Triclinic MgCdGe2As4 from first principles

MgCdGe2As4 was derived from MgCdGe2As4 (I-4) by rearranging the Mg and Cd atoms into a pattern of space group P1.

Structure relaxed by HSE06 in our DFT code. Relaxed separately: r2SCAN (our DFT code).

Computing times, on virtual CPUs of a shared AMD EPYC server
Method | k-points | One run
HSE06 (our DFT code) | 3×3×3 | 2 min on 8 CPUs
r2SCAN (our DFT code) | 3×3×3 | 3.5 min on 2 CPUs
r2SCAN+D3(BJ) (our DFT code) | 3×3×3 | 2.9 min on 8 CPUs
One run is the wall time to compute the 24-atom cell from scratch, at fixed geometry with those k-points, plus any analysis of its bands, orbitals and charges, which differs between methods.

The crystal is triclinic, P1 (No. 1), with a = 7.013 Å, b = 7.020 Å, c = 13.356 Å, α = 101.0°, β = 101.0°, γ = 105.9°. Its sites are Mg (0.003, 0.003, 0.0009), (0.333, 0.335, 0.6666), (0.085, 0.587, 0.1658); Cd (0.664, 0.662, 0.3314), (0.417, 0.915, 0.8336), (0.749, 0.249, 0.5018); Ge (0.499, 0.499, 0.9994), (0.835, 0.834, 0.6673), (0.166, 0.167, 0.3330), (0.916, 0.417, 0.8343), (0.250, 0.751, 0.4995), (0.583, 0.083, 0.1665); As (0.694, 0.437, 0.1549), (0.021, 0.774, 0.8260), (0.352, 0.108, 0.4919), (0.621, 0.865, 0.0105), (0.954, 0.200, 0.6783), (0.277, 0.532, 0.3405), (0.558, 0.311, 0.8408), (0.894, 0.644, 0.5096), (0.227, 0.978, 0.1756), (0.134, 0.385, 0.9919), (0.468, 0.714, 0.6558), (0.800, 0.050, 0.3242).

At 0 K, the machine-learned potential SevenNet-l3i5+D3(BJ) finds no imaginary vibration in a supercell of 48 atoms.

Band gap (eV): HSE06 gives 0.98, r2SCAN gives 0.67
Formation energy (eV/atom): HSE06 gives −0.255, r2SCAN gives −0.258
Volume per atom (Å³): HSE06 gives 25.00, r2SCAN gives 24.93
Harmonic-mean electron mass (m_e): r2SCAN gives 0.060

In HSE06 the gap is direct in this ordered cell. LDA in the program VASP disagrees on the band gap, giving 0.09 eV. Local-orbital optB88-vdW in the program CP2K disagrees on the band gap, giving 0.16 eV. The hybrid DD-r2SCANH in the program VASP has no result, as it needs a permittivity, and no sound one was reached.